AuIn8 (I4/mmm)

The starting structure is a calculated one from the Alexandria database (agm003266823).

Method
Structure relaxed by PBEsol in our DFT code. Relaxed separately: the machine-learned potential PET-MAD-S 1.6 and r2SCAN (our DFT code).

Computing times, on virtual CPUs of a shared AMD EPYC server
Method | k-points | One run
PBEsol (our DFT code) | 8×8×8 | 48 s on 1 CPU
MS-B86bl (VASP) | 8×8×8 | not given
r2SCAN (our DFT code) | 8×8×8 | 51 s on 1 CPU
HSE06 (our DFT code) | 8×8×8 | 69 s on 16 CPUs
HISS (our DFT code) | 8×8×8 | 56 s on 16 CPUs
PET-MAD-S 1.6 | n/a | under 1 s on 1 CPU
One run is the wall time to compute the 9-atom cell from scratch, at fixed geometry with those k-points, plus any analysis of its bands, orbitals and charges, which differs between methods.

PBEsol: This metal's shear constants change too much with the k-mesh or smearing to give. The density of states is a broadened average over interpolated bands, and can be 20% or more from the value at the Fermi level itself.

Structure
Tetragonal, I4/mmm (No. 139), with a = 9.823 Å, c = 4.494 Å
In 8h (0.341, 0.341, 0), 8i (0, 0.326, 0)
Au 2a (0, 0, 0)

Stability
At 0 K, PET-MAD-S 1.6 finds a vibration that is very soft or unstable.

Properties
Property | PBEsol | PET-MAD-S 1.6 | r2SCAN
Formation energy (eV/atom) | −0.014 | −0.008 | −0.014
Volume per atom (Å³) | 24.09 | 24.59 | 24.76
Bulk modulus (GPa) | 50 | n/a | n/a
Density of states at E_F (states/eV per atom) | 0.42 | n/a | 0.40
Highest phonon at Γ (cm⁻¹) | 117 | 112 | 114

It has no band gap in PBEsol, and the states at the Fermi level are mainly In p and In s. It has none in HSE06 or HISS either.